Relaxed structures: CoPS

The crystal structure of CoPS was changed from Pca21 to P21/c or Pmn21. The composition was held, and the atoms and the lattice relaxed within each structure's symmetry.

CoPS (Pca21), relaxed in WC (GPAW):
{"group": "Pca2_1", "cell": {"a": 5.36, "b": 5.378, "c": 5.35}, "sites": [["Co", "4a", 0.0029, 0.2486, 0.9998], ["P", "4a", 0.1174, 0.1292, 0.3817], ["S", "4a", 0.1159, 0.6354, 0.114]]}

CoPS (P21/c), relaxed in HSE06 (VASP):
{"group": "P2_1/c", "cell": {"a": 5.543, "b": 5.377, "c": 5.513, "beta": 104.17}, "sites": [["Co", "4e", 0.2488, 0.0037, 0.2524], ["P", "4e", 0.1441, 0.1182, 0.8535], ["S", "4e", 0.3438, 0.6194, 0.1581]]}

CoPS (P21/c), relaxed in PBEsol (VASP):
{"group": "P2_1/c", "cell": {"a": 5.504, "b": 5.346, "c": 5.477, "beta": 103.87}, "sites": [["Co", "4e", 0.2489, 0.0042, 0.2532], ["P", "4e", 0.1424, 0.1214, 0.8563], ["S", "4e", 0.3474, 0.6234, 0.1557]]}

CoPS (Pmn21), relaxed in HSE06 (VASP):
{"group": "Pmn2_1", "cell": {"a": 3.363, "b": 4.412, "c": 5.369}, "sites": [["Co", "2a", 0, 0.2476, 0.9999], ["P", "2a", 0, 0.0492, 0.38], ["S", "2a", 0, 0.44, 0.6169]]}

CoPS (Pmn21), relaxed in PBEsol (VASP):
{"group": "Pmn2_1", "cell": {"a": 3.352, "b": 4.373, "c": 5.337}, "sites": [["Co", "2a", 0, 0.2479, 0.9999], ["P", "2a", 0, 0.0452, 0.3763], ["S", "2a", 0, 0.4466, 0.6206]]}

CoPS (Pmn21), relaxed in WC (GPAW):
{"group": "Pmn2_1", "cell": {"a": 3.364, "b": 4.392, "c": 5.358}, "sites": [["Co", "2a", 0, 0.2476, 0], ["P", "2a", 0, 0.0453, 0.3763], ["S", "2a", 0, 0.4463, 0.6205]]}
